Relaxed structures: TaNbO5

In TaNbO5, one O atom in 30 (site 1 of 6) was replaced by N or F. All runs used one cell of 42 atoms, in which the atoms and the lattice relaxed.

TaNbO5 (C2), relaxed in HSE06:
{"group": "C2", "cell": {"a": 12.779, "b": 4.879, "c": 5.553, "beta": 103.71}, "sites": [["Nb", "4c", 0.1398, 0.2476, 0.0097], ["O", "2a", 0, 0.1084, 0], ["O", "2b", 0, 0.8889, 0.5], ["O", "4c", 0.1113, 0.4469, 0.7308], ["O", "4c", 0.1118, 0.5506, 0.2302], ["O", "4c", 0.2039, 0.9315, 0.876], ["O", "4c", 0.2057, 0.0684, 0.3779], ["Ta", "4c", 0.1418, 0.7564, 0.5128]]}

TaNbO5 (C2), relaxed in PBEsol:
{"group": "C2", "cell": {"a": 12.806, "b": 4.876, "c": 5.535, "beta": 103.92}, "sites": [["Nb", "4c", 0.1397, 0.2454, 0.0108], ["O", "2a", 0, 0.1023, 0], ["O", "2b", 0, 0.8942, 0.5], ["O", "4c", 0.1106, 0.4474, 0.7278], ["O", "4c", 0.111, 0.5511, 0.2277], ["O", "4c", 0.2045, 0.9293, 0.8771], ["O", "4c", 0.2062, 0.0703, 0.3792], ["Ta", "4c", 0.1415, 0.7582, 0.5135]]}

TaNbO5 (C2), relaxed in r2SCAN+D3(BJ)-ATM:
{"group": "C2", "cell": {"a": 12.79, "b": 4.866, "c": 5.537, "beta": 104.36}, "sites": [["Nb", "4c", 0.139, 0.2462, 0.0065], ["O", "2a", 0, 0.0993, 0], ["O", "2b", 0, 0.8966, 0.5], ["O", "4c", 0.1093, 0.4441, 0.7214], ["O", "4c", 0.1097, 0.5547, 0.2219], ["O", "4c", 0.2044, 0.9285, 0.8765], ["O", "4c", 0.2061, 0.0708, 0.3793], ["Ta", "4c", 0.1409, 0.7578, 0.5095]]}

N substituting for O (site 1 of 6) in TaNbO5 (C2), 1 in 30, spin-polarized, relaxed in HSE06:
42
Lattice="1.3537 -4.9075 -5.4182 -5.0474 2.4266 -5.4437 6.4025 7.3356 0.0737" pbc="T T T"
O -2.565 -0.288 -9.596
O 0.916 2.66 -9.357
N -1.551 -2.81 -8.806
O -1.575 2.078 -8.801
Nb 0.233 1.189 -8.155
Nb -2.666 -1.202 -8.054
O 2.03 0.519 -8.105
O 2.011 5.383 -8.086
O -0.735 -0.358 -7.454
O -0.738 4.534 -7.427
O -3.258 0.226 -6.891
O 3.15 2.672 -6.839
O 0.236 2.166 -6.656
O 0.28 -2.755 -6.643
O -2.25 2.76 -6.08
O 4.153 0.319 -6.049
O 4.154 5.196 -6.031
Ta -0.441 -1.21 -5.5
Ta -0.443 3.69 -5.475
O 1.365 -0.579 -5.413
Ta 5.949 1.236 -5.43
O 1.353 4.315 -5.375
O 1.349 9.211 -5.404
Ta 3.159 -1.222 -5.334
Ta -3.253 1.259 -5.347
Ta 3.159 3.671 -5.314
O -1.428 0.289 -4.794
O -1.435 5.209 -4.755
O 4.951 2.759 -4.708
O 2.474 2.178 -4.135
O 2.47 7.105 -4.089
O -0.497 2.674 -3.947
O 5.957 5.114 -3.895
O 3.448 4.553 -3.338
O 0.726 0.508 -2.729
Nb -1.09 1.188 -2.728
Nb 5.279 3.664 -2.708
Nb 2.459 1.195 -2.634
Nb 2.44 6.084 -2.606
O 4.294 6.999 -1.978
O 1.81 2.687 -1.441
O 5.279 4.63 -1.202

N substituting for O (site 1 of 6) in TaNbO5 (C2), 1 in 30, spin-polarized, relaxed in PBEsol:
42
Lattice="1.3614 -4.8954 -5.3918 -5.0478 2.428 -5.4168 6.4146 7.3283 0.0576" pbc="T T T"
O -2.561 -0.274 -9.569
O 0.938 2.668 -9.305
N -1.525 -2.797 -8.761
O -1.564 2.075 -8.76
O 2.039 0.493 -8.078
Nb 0.247 1.184 -8.131
O 2.03 5.349 -8.06
Nb -2.644 -1.224 -8.022
O -0.735 -0.364 -7.429
O -0.733 4.528 -7.405
O -3.255 0.225 -6.862
O 3.151 2.673 -6.822
O 0.296 -2.741 -6.593
O 0.252 2.172 -6.613
O -2.241 2.774 -6.06
O 4.171 0.335 -6.021
O 4.179 5.201 -6.009
Ta -0.428 -1.199 -5.477
Ta -0.431 3.704 -5.469
O 1.372 -0.542 -5.392
Ta 5.978 1.248 -5.417
O 1.362 4.344 -5.353
O 1.363 9.234 -5.392
Ta 3.164 -1.2 -5.308
Ta -3.248 1.27 -5.32
Ta 3.167 3.682 -5.291
O -1.43 0.302 -4.776
O 4.964 2.771 -4.699
O -1.435 5.22 -4.745
O 2.478 2.186 -4.137
O 2.475 7.113 -4.086
O -0.5 2.684 -3.923
O 5.983 5.117 -3.875
O 3.466 4.544 -3.327
O 0.72 0.483 -2.737
Nb -1.101 1.181 -2.724
Nb 5.305 3.649 -2.714
Nb 2.452 1.187 -2.622
Nb 2.445 6.068 -2.596
O 4.295 6.983 -1.984
O 1.805 2.688 -1.453
O 5.296 4.631 -1.192

N substituting for O (site 1 of 6) in TaNbO5 (C2), 1 in 30, spin-polarized, relaxed in r2SCAN:
42
Lattice="1.3739 -4.9026 -5.4094 -5.0404 2.4269 -5.4167 6.4165 7.3318 0.05" pbc="T T T"
O -2.546 -0.292 -9.601
O 0.961 2.676 -9.311
N -1.522 -2.813 -8.779
O -1.548 2.071 -8.777
O 2.059 0.488 -8.096
Nb 0.265 1.184 -8.129
O 2.044 5.348 -8.077
Nb -2.643 -1.209 -8.042
O -0.718 -0.367 -7.439
O -0.719 4.524 -7.413
O -3.253 0.241 -6.892
O 3.166 2.687 -6.864
O 0.31 -2.756 -6.593
O 0.268 2.16 -6.609
O -2.232 2.769 -6.056
O 4.184 0.329 -6.043
O 4.186 5.203 -6.025
Ta -0.419 -1.203 -5.473
Ta -0.42 3.696 -5.454
O 1.385 -0.55 -5.406
Ta 5.986 1.241 -5.426
O 1.374 4.342 -5.369
O 1.369 9.235 -5.401
Ta 3.177 -1.212 -5.344
Ta -3.247 1.267 -5.337
Ta 3.178 3.676 -5.326
O -1.418 0.299 -4.786
O 4.975 2.766 -4.721
O -1.424 5.216 -4.749
O 2.482 2.171 -4.17
O 2.48 7.094 -4.125
O -0.473 2.69 -3.91
O 5.997 5.127 -3.878
O 3.471 4.541 -3.342
O 0.733 0.477 -2.731
Nb -1.082 1.184 -2.707
Nb 5.307 3.655 -2.711
Nb 2.467 1.191 -2.649
Nb 2.452 6.075 -2.623
O 4.305 6.986 -1.993
O 1.806 2.7 -1.474
O 5.303 4.621 -1.184

N substituting for O (site 1 of 6) in TaNbO5 (C2), 1 in 30, spin-polarized, relaxed in r2SCAN+D3(BJ)-ATM:
42
Lattice="1.3846 -4.8893 -5.3921 -5.0202 2.421 -5.385 6.406 7.3118 0.0347" pbc="T T T"
O -2.525 -0.299 -9.578
O 0.985 2.675 -9.262
N -1.499 -2.809 -8.74
O -1.524 2.062 -8.741
O 2.074 0.473 -8.07
Nb 0.286 1.18 -8.093
O 2.059 5.319 -8.051
Nb -2.622 -1.207 -8.013
O -0.703 -0.37 -7.41
O -0.703 4.507 -7.384
O -3.238 0.248 -6.875
O 3.173 2.686 -6.863
O 0.33 -2.754 -6.552
O 0.288 2.148 -6.568
O 0.282 7.022 -6.56
O 4.192 0.332 -6.03
O -2.213 2.767 -6.028
O 4.194 5.194 -6.011
Ta -0.404 -1.197 -5.445
O 1.395 -0.535 -5.39
Ta 5.991 1.239 -5.413
Ta -0.404 3.688 -5.425
O 1.385 4.346 -5.352
O 1.378 9.224 -5.386
Ta 3.183 -1.208 -5.338
Ta -3.232 1.266 -5.316
Ta 3.183 3.669 -5.32
O -1.407 0.303 -4.763
O 4.976 2.763 -4.714
O -1.413 5.207 -4.727
O 2.482 2.159 -4.178
O 2.479 7.068 -4.134
O -0.458 2.688 -3.878
O 6.002 5.12 -3.86
O 3.475 4.525 -3.338
O 0.738 0.461 -2.723
Nb -1.07 1.18 -2.687
Nb 2.468 1.187 -2.652
Nb 5.308 3.644 -2.706
Nb 2.452 6.057 -2.626
O 4.3 6.963 -1.996
O 1.801 2.699 -1.49

F substituting for O (site 1 of 6) in TaNbO5 (C2), 1 in 30, spin-polarized, relaxed in HSE06:
42
Lattice="1.3634 -4.9123 -5.3987 -5.0754 2.4409 -5.4326 6.4161 7.3337 0.0736" pbc="T T T"
O -2.551 -0.32 -9.618
O 0.889 2.68 -9.323
F -1.624 -2.884 -8.785
O -1.6 2.088 -8.769
O 2.043 0.532 -8.072
Nb 0.266 1.213 -8.131
Nb -2.629 -1.133 -8.01
O 1.942 5.425 -8.016
O -0.745 -0.306 -7.41
O -0.783 4.509 -7.395
O -3.367 0.329 -6.933
O 3.17 2.691 -6.828
O 0.213 -2.73 -6.695
O 0.238 2.181 -6.622
O 4.148 0.322 -6.025
O -2.265 2.758 -6.022
O 4.137 5.231 -6.029
Ta -0.438 -1.209 -5.508
O 1.361 -0.596 -5.387
Ta -3.295 1.228 -5.389
Ta 5.975 1.219 -5.433
Ta -0.455 3.688 -5.438
Ta 3.171 -1.236 -5.314
Ta 3.169 3.683 -5.306
O 1.343 4.293 -5.344
O 1.328 9.236 -5.341
O -1.451 0.317 -4.74
O 4.947 2.762 -4.693
O -1.439 5.221 -4.738
O 2.478 2.157 -4.123
O 2.476 7.091 -4.115
O -0.502 2.648 -3.916
O 5.958 5.121 -3.904
O 3.421 4.57 -3.348
Nb -0.973 1.127 -2.752
Nb 5.338 3.641 -2.719
O 0.739 0.484 -2.624
Nb 2.556 1.216 -2.613
Nb 2.464 6.083 -2.614
O 4.317 7.001 -1.988
O 1.809 2.696 -1.447
O 5.26 4.635 -1.19

F substituting for O (site 1 of 6) in TaNbO5 (C2), 1 in 30, spin-polarized, relaxed in PBEsol:
42
Lattice="1.3601 -4.8988 -5.3705 -5.1059 2.4359 -5.4168 6.4295 7.303 0.0902" pbc="T T T"
O -2.601 -0.304 -9.536
O 0.875 2.67 -9.275
F -1.67 -2.816 -8.719
O -1.619 2.062 -8.723
Nb 0.252 1.187 -8.129
O 2.031 0.501 -8.05
O 1.99 5.361 -8.004
Nb -2.725 -1.144 -7.927
O -0.83 -0.357 -7.412
O -0.785 4.506 -7.388
O -3.405 0.312 -6.929
O 3.153 2.659 -6.783
O 0.211 -2.72 -6.645
O 0.207 2.165 -6.594
O 4.178 0.309 -5.963
O -2.28 2.746 -5.979
O 4.127 5.213 -5.979
Ta -0.443 -1.187 -5.515
O 1.356 -0.568 -5.371
Ta 5.981 1.25 -5.399
Ta -0.465 3.68 -5.439
Ta 3.16 -1.224 -5.259
Ta -3.332 1.231 -5.335
O 1.335 4.312 -5.323
O 1.33 9.23 -5.298
Ta 3.134 3.665 -5.242
O -1.47 0.339 -4.736
O 4.961 2.761 -4.676
O -1.473 5.202 -4.73
O 2.478 2.15 -4.103
O 2.488 7.071 -4.088
O -0.504 2.648 -3.895
O 5.965 5.1 -3.87
O 3.456 4.512 -3.294
Nb -0.968 1.116 -2.759
Nb 5.321 3.648 -2.707
O 0.74 0.434 -2.628
Nb 2.54 1.181 -2.568
Nb 2.457 6.048 -2.545
O 4.312 6.97 -1.981
O 1.812 2.661 -1.422
O 5.306 4.631 -1.175

F substituting for O (site 1 of 6) in TaNbO5 (C2), 1 in 30, spin-polarized, relaxed in r2SCAN:
42
Lattice="1.3857 -4.9066 -5.3858 -5.0663 2.4406 -5.3985 6.432 7.3301 0.0464" pbc="T T T"
O -2.527 -0.332 -9.607
O 0.934 2.703 -9.264
F -1.594 -2.878 -8.742
O -1.57 2.074 -8.74
O 2.078 0.505 -8.064
Nb 0.292 1.209 -8.098
Nb -2.616 -1.145 -7.991
O 2.006 5.443 -8.001
O -0.746 -0.317 -7.395
O -0.756 4.496 -7.374
O -3.345 0.335 -6.941
O 3.188 2.708 -6.857
O 0.247 -2.733 -6.638
O 0.271 2.166 -6.561
O 4.18 0.333 -6.017
O -2.245 2.763 -5.989
O 4.173 5.233 -6.025
Ta -0.413 -1.204 -5.477
O 1.386 -0.571 -5.376
Ta -3.28 1.227 -5.377
Ta 6.018 1.232 -5.422
Ta -0.429 3.688 -5.408
Ta 3.197 -1.222 -5.322
Ta 3.189 3.687 -5.316
O 1.37 4.32 -5.337
O 1.361 9.251 -5.331
O -1.439 0.331 -4.724
O 4.976 2.773 -4.709
O -1.429 5.227 -4.73
O 2.493 2.149 -4.159
O 2.496 7.077 -4.153
O -0.478 2.666 -3.87
O 6.002 5.139 -3.887
O 3.462 4.555 -3.349
Nb -0.963 1.117 -2.727
Nb 5.338 3.642 -2.719
O 0.754 0.451 -2.619
Nb 2.564 1.211 -2.626
Nb 2.47 6.076 -2.626
O 4.332 6.99 -2.001
O 1.807 2.706 -1.48
O 5.28 4.62 -1.167

F substituting for O (site 1 of 6) in TaNbO5 (C2), 1 in 30, spin-polarized, relaxed in r2SCAN+D3(BJ)-ATM:
42
Lattice="1.3936 -4.8916 -5.3666 -5.0457 2.4332 -5.3667 6.4238 7.3118 0.0309" pbc="T T T"
O -2.507 -0.334 -9.581
O 0.96 2.703 -9.214
F -1.572 -2.873 -8.701
O -1.545 2.067 -8.703
Nb 0.311 1.206 -8.062
Nb -2.596 -1.14 -7.961
O 2.092 0.491 -8.038
O 2.023 5.409 -7.974
O -0.732 -0.322 -7.366
O -0.737 4.483 -7.345
O -3.332 0.342 -6.924
O 3.194 2.709 -6.854
O 0.264 -2.731 -6.594
O 0.29 2.154 -6.518
O 4.19 0.339 -6.004
O -2.226 2.76 -5.962
O 4.182 5.226 -6.012
Ta -0.399 -1.201 -5.449
O 1.395 -0.555 -5.358
Ta -3.266 1.226 -5.354
Ta 6.023 1.233 -5.407
Ta -0.414 3.679 -5.38
Ta 3.201 -1.212 -5.313
Ta 3.193 3.683 -5.308
O 1.379 4.324 -5.319
O 1.373 9.242 -5.314
O -1.429 0.335 -4.701
O 4.977 2.772 -4.7
O -1.417 5.217 -4.709
O 2.491 2.14 -4.167
O 2.498 7.053 -4.161
O 6.009 5.131 -3.869
O -0.465 2.664 -3.838
O 3.468 4.539 -3.344
Nb -0.954 1.11 -2.709
Nb 5.341 3.63 -2.713
O 0.76 0.436 -2.612
Nb 2.561 1.211 -2.628
Nb 2.47 6.06 -2.627
O 4.329 6.968 -2.004
O 1.803 2.707 -1.495
O 5.284 4.604 -1.159
